Relaxed structures: La2Pd2O5

In La2Pd2O5, one Pd atom in 8 was replaced by Ag, In or Au. All runs used one cell of 36 atoms, in which the atoms and the lattice relaxed.

Ag substituting for Pd in La2Pd2O5 (P42/m), 1 in 8, spin-polarized, relaxed in HSE06:
36
Lattice="6.7131 0.0223 5.6363 0.0223 6.6893 5.6363 -0.0223 -6.6893 5.6363" pbc="T T T"
O 0.023 0.008 1.407
La 1.764 -0.72 2.795
O 1.282 -2.714 4.213
O 0.01 -0.005 4.231
O 2.713 1.353 4.181
La 0.698 -4.92 5.636
Ag 2.744 -2.054 5.636
La 0.727 1.758 5.636
Pd 3.983 2.052 5.636
O 0.01 -0.005 7.042
O 5.333 2.693 6.991
O 1.377 3.982 6.986
O 2.694 -5.298 7.085
O 1.282 -2.714 7.059
O 2.713 1.353 7.091
O 4.077 -1.3 7.161
Pd 2.065 2.716 8.44
Pd 4.664 3.993 8.43
Pd 2.042 -3.973 8.469
Pd 4.642 -2.696 8.479
La 1.764 -0.72 8.478
La 4.957 0.739 8.453
O 4.099 5.389 9.748
O 3.993 -1.357 9.84
O 2.716 1.391 9.824
O 5.311 -3.996 9.918
O 1.355 -2.707 9.922
O 0.023 0.008 9.865
O 5.343 2.737 9.917
Pd 2.716 -2.071 11.273
La 5.978 -1.743 11.273
Pd 3.99 2.095 11.273
La 6.024 4.966 11.273
O 5.343 2.737 12.628
O 3.993 -1.357 12.705
La 4.957 0.739 14.092

Ag substituting for Pd in La2Pd2O5 (P42/m), 1 in 8, spin-polarized, relaxed in PBEsol:
36
Lattice="6.6658 0.0278 5.6091 0.0278 6.6462 5.6091 -0.0278 -6.6462 5.6091" pbc="T T T"
O 0.023 0.009 1.402
La 1.757 -0.72 2.785
O 1.239 -2.713 4.182
O 0.013 -0.005 4.212
O 2.71 1.326 4.161
La 0.691 -4.886 5.609
Ag 2.714 -2.048 5.609
La 0.724 1.75 5.609
Pd 3.962 2.053 5.609
O 2.685 -5.282 7.049
O 1.239 -2.713 7.036
O 0.013 -0.005 7.006
O 5.317 2.695 6.958
O 1.349 3.943 6.954
O 4.037 -1.265 7.132
O 2.71 1.326 7.057
Pd 2.035 -3.952 8.429
Pd 4.594 -2.67 8.441
La 1.757 -0.72 8.433
La 4.922 0.741 8.415
Pd 2.063 2.694 8.399
Pd 4.621 3.977 8.386
O 4.065 5.381 9.695
O 3.951 -1.325 9.798
O 0.023 0.009 9.816
O 2.713 1.364 9.778
O 5.289 -3.951 9.87
O 1.321 -2.703 9.874
O 5.329 2.742 9.867
Pd 2.69 -2.07 11.218
La 5.943 -1.734 11.218
Pd 3.97 2.097 11.218
La 5.979 4.943 11.218
O 3.951 -1.325 12.639
O 5.329 2.742 12.57
La 4.922 0.741 14.021

Ag substituting for Pd in La2Pd2O5 (P42/m), 1 in 8, spin-polarized, relaxed in r2SCAN:
36
Lattice="6.7264 0.0254 5.6574 0.0254 6.7011 5.6574 -0.0254 -6.7011 5.6574" pbc="T T T"
O 0.024 0.009 1.414
La 1.769 -0.724 2.807
O 1.265 -2.731 4.223
O 0.012 -0.005 4.248
O 2.728 1.343 4.197
La 0.7 -4.928 5.657
Ag 2.744 -2.062 5.657
La 0.73 1.762 5.657
Pd 3.995 2.065 5.657
O 5.356 2.71 7.018
O 1.369 3.98 7.013
O 2.707 -5.319 7.11
O 1.265 -2.731 7.092
O 0.012 -0.005 7.067
O 2.728 1.343 7.118
O 4.079 -1.286 7.191
Pd 2.052 -3.983 8.501
Pd 4.641 -2.694 8.513
La 1.769 -0.724 8.507
La 4.967 0.744 8.487
Pd 2.078 2.718 8.471
Pd 4.666 4.007 8.459
O 4.104 5.415 9.781
O 3.992 -1.345 9.88
O 0.024 0.009 9.901
O 2.732 1.382 9.862
O 5.33 -3.991 9.955
O 1.344 -2.721 9.959
O 5.368 2.757 9.952
Pd 2.718 -2.084 11.315
La 5.993 -1.748 11.315
Pd 4.003 2.11 11.315
La 6.033 4.981 11.315
O 3.992 -1.345 12.749
O 5.368 2.757 12.678
La 4.967 0.744 14.143

In substituting for Pd in La2Pd2O5 (P42/m), 1 in 8, spin-polarized, relaxed in HSE06:
36
Lattice="6.7411 0.0567 5.669 0.0562 6.6886 5.669 -0.0562 -6.6886 5.669" pbc="T T T"
La 1.75 -0.675 2.791
O 2.722 1.382 4.244
O 1.339 -2.693 4.276
La 0.651 -4.949 5.669
In 2.882 -2.306 5.669
La 0.702 1.768 5.669
Pd 4.006 2.106 5.669
O 5.378 2.748 7.013
O 1.431 4.047 7.015
O 1.339 -2.693 7.062
O 4.057 -1.332 7.144
O 6.715 0.063 7.084
O 2.722 1.382 7.094
O 2.563 -5.347 7.218
Pd 2.066 2.726 8.449
Pd 4.677 -2.661 8.541
La 1.75 -0.675 8.547
La 4.96 0.804 8.504
Pd 4.734 4.028 8.466
Pd 2.01 -3.963 8.558
O 2.619 1.341 9.789
O 4.003 -1.296 9.885
O 6.736 0.056 9.928
O 5.465 2.779 9.904
O 4.113 5.356 9.863
O 5.322 -3.94 9.995
O 1.375 -2.641 9.992
Pd 2.732 -2 11.338
La 5.967 -1.697 11.338
Pd 4.009 2.022 11.338
La 6.15 4.986 11.338
O 6.736 0.056 12.748
O 4.003 -1.296 12.791
O 5.465 2.779 12.772
La 4.96 0.804 14.172
O 6.715 0.063 15.592

In substituting for Pd in La2Pd2O5 (P42/m), 1 in 8, spin-polarized, relaxed in PBEsol:
36
Lattice="6.6958 0.0283 5.6468 0.0282 6.6285 5.6468 -0.0282 -6.6285 5.6468" pbc="T T T"
La 1.75 -0.692 2.771
O 0.005 -0.001 4.236
O 2.72 1.317 4.206
O 1.299 -2.671 4.253
La 0.663 -4.882 5.647
In 2.845 -2.247 5.647
La 0.735 1.745 5.647
Pd 3.978 2.066 5.647
O 1.299 -2.671 7.041
O 5.349 2.706 6.989
O 1.35 3.955 6.996
O 2.649 -5.289 7.122
O 4.035 -1.288 7.124
O 0.005 -0.001 7.058
O 6.695 0.041 7.054
O 2.72 1.317 7.088
Pd 2.052 2.682 8.435
Pd 4.666 3.974 8.44
Pd 2.023 -3.947 8.505
Pd 4.637 -2.654 8.5
La 1.75 -0.692 8.522
La 4.934 0.753 8.459
O 3.971 -1.278 9.839
O 2.677 1.339 9.819
O 4.063 5.34 9.816
O 1.322 -2.674 9.945
O 5.364 2.724 9.923
O 5.321 -3.923 9.951
Pd 2.698 -2.007 11.294
La 5.916 -1.707 11.294
Pd 3.985 2.021 11.294
La 6.086 4.912 11.294
O 3.971 -1.278 12.748
O 5.364 2.724 12.665
La 4.934 0.753 14.128
O 6.695 0.041 15.533

In substituting for Pd in La2Pd2O5 (P42/m), 1 in 8, spin-polarized, relaxed in r2SCAN:
36
Lattice="6.7513 0.0547 5.6898 0.0542 6.7014 5.6898 -0.0542 -6.7014 5.6898" pbc="T T T"
La 1.756 -0.685 2.801
O 1.327 -2.702 4.294
O 2.737 1.369 4.256
La 0.655 -4.955 5.69
In 2.882 -2.314 5.69
La 0.712 1.776 5.69
Pd 4.017 2.117 5.69
O 5.4 2.761 7.042
O 1.413 4.037 7.043
O 1.327 -2.702 7.086
O 6.729 0.062 7.11
O 2.737 1.369 7.124
O 2.594 -5.361 7.23
O 4.051 -1.319 7.169
La 4.967 0.8 8.533
Pd 2.076 2.725 8.482
Pd 4.731 4.038 8.496
Pd 2.021 -3.976 8.587
Pd 4.677 -2.663 8.573
La 1.756 -0.685 8.578
O 2.648 1.34 9.839
O 4.001 -1.286 9.922
O 4.105 5.382 9.901
O 5.346 -3.941 10.028
O 1.359 -2.665 10.026
O 6.749 0.055 9.965
O 5.465 2.787 9.952
Pd 2.73 -2.014 11.38
La 5.979 -1.702 11.38
Pd 4.023 2.028 11.38
La 6.15 4.996 11.38
O 4.001 -1.286 12.837
O 6.749 0.055 12.795
O 5.465 2.787 12.807
La 4.967 0.8 14.227
O 6.729 0.062 15.649

Au substituting for Pd in La2Pd2O5 (P42/m), 1 in 8, spin-polarized, relaxed in HSE06:
36
Lattice="6.7148 0.0203 5.6369 0.0203 6.6949 5.6369 -0.0203 -6.6949 5.6369" pbc="T T T"
O 0.023 0.005 1.407
La 1.763 -0.718 2.798
O 1.276 -2.721 4.212
O 0.005 -0.003 4.229
O 2.718 1.354 4.181
La 0.703 -4.93 5.637
Au 2.727 -2.027 5.637
La 0.732 1.751 5.637
Pd 3.987 2.053 5.637
O 0.005 -0.003 7.045
O 5.337 2.695 6.991
O 1.376 3.984 6.988
O 2.697 -5.306 7.089
O 1.276 -2.721 7.062
O 2.718 1.354 7.092
O 4.08 -1.301 7.161
Pd 2.063 2.713 8.438
Pd 4.667 3.993 8.43
Pd 2.043 -3.982 8.473
Pd 4.647 -2.702 8.481
La 1.763 -0.718 8.476
La 4.958 0.743 8.456
O 3.994 -1.362 9.84
O 2.717 1.389 9.822
O 4.1 5.394 9.75
O 5.316 -4 9.919
O 1.356 -2.711 9.923
O 0.023 0.005 9.867
O 5.347 2.737 9.916
Pd 2.718 -2.075 11.274
La 5.977 -1.743 11.274
Pd 3.991 2.098 11.274
La 6.033 4.961 11.274
O 5.347 2.737 12.631
O 3.994 -1.362 12.708
La 4.958 0.743 14.091

Au substituting for Pd in La2Pd2O5 (P42/m), 1 in 8, spin-polarized, relaxed in PBEsol:
36
Lattice="6.6667 0.0215 5.6106 0.0214 6.6484 5.6106 -0.0214 -6.6484 5.6106" pbc="T T T"
O 0.02 0.004 1.401
La 1.755 -0.714 2.785
O 1.246 -2.717 4.189
O 0.006 -0.004 4.209
O 2.715 1.32 4.162
La 0.696 -4.894 5.611
Au 2.693 -2.014 5.611
La 0.731 1.741 5.611
Pd 3.967 2.049 5.611
O 1.246 -2.717 7.032
O 0.006 -0.004 7.012
O 5.325 2.694 6.959
O 1.346 3.941 6.956
O 2.69 -5.289 7.054
O 4.032 -1.274 7.126
O 2.715 1.32 7.059
Pd 2.039 -3.961 8.435
Pd 4.602 -2.676 8.443
La 1.755 -0.714 8.436
La 4.921 0.743 8.418
Pd 2.061 2.687 8.397
Pd 4.623 3.973 8.388
O 4.053 5.375 9.706
O 3.951 -1.329 9.796
O 0.02 0.004 9.82
O 2.712 1.359 9.778
O 5.303 -3.954 9.873
O 1.324 -2.707 9.875
O 5.331 2.735 9.867
Pd 2.692 -2.075 11.221
La 5.934 -1.734 11.221
Pd 3.967 2.099 11.221
La 5.985 4.926 11.221
O 3.951 -1.329 12.646
O 5.331 2.735 12.575
La 4.921 0.743 14.024

Au substituting for Pd in La2Pd2O5 (P42/m), 1 in 8, spin-polarized, relaxed in r2SCAN:
36
Lattice="6.7278 0.0203 5.6589 0.0202 6.7069 5.6589 -0.0202 -6.7069 5.6589" pbc="T T T"
O 0.021 0.004 1.413
La 1.768 -0.72 2.809
O 1.269 -2.736 4.229
O 0.005 -0.004 4.245
O 2.733 1.341 4.198
La 0.705 -4.939 5.659
Au 2.725 -2.033 5.659
La 0.735 1.754 5.659
Pd 4 2.064 5.659
O 5.362 2.711 7.019
O 1.366 3.981 7.016
O 2.711 -5.329 7.115
O 1.269 -2.736 7.089
O 0.005 -0.004 7.072
O 2.733 1.341 7.12
O 4.075 -1.293 7.186
Pd 2.055 -3.994 8.506
Pd 4.648 -2.702 8.515
La 1.768 -0.72 8.509
La 4.967 0.747 8.49
Pd 2.076 2.713 8.47
Pd 4.668 4.005 8.462
O 4.095 5.414 9.791
O 3.992 -1.35 9.879
O 0.021 0.004 9.905
O 2.731 1.378 9.861
O 5.342 -3.996 9.958
O 1.346 -2.726 9.96
O 5.372 2.752 9.953
Pd 2.719 -2.088 11.318
La 5.987 -1.748 11.318
Pd 4.003 2.111 11.318
La 6.04 4.969 11.318
O 5.372 2.752 12.683
O 3.992 -1.35 12.757
La 4.967 0.747 14.145
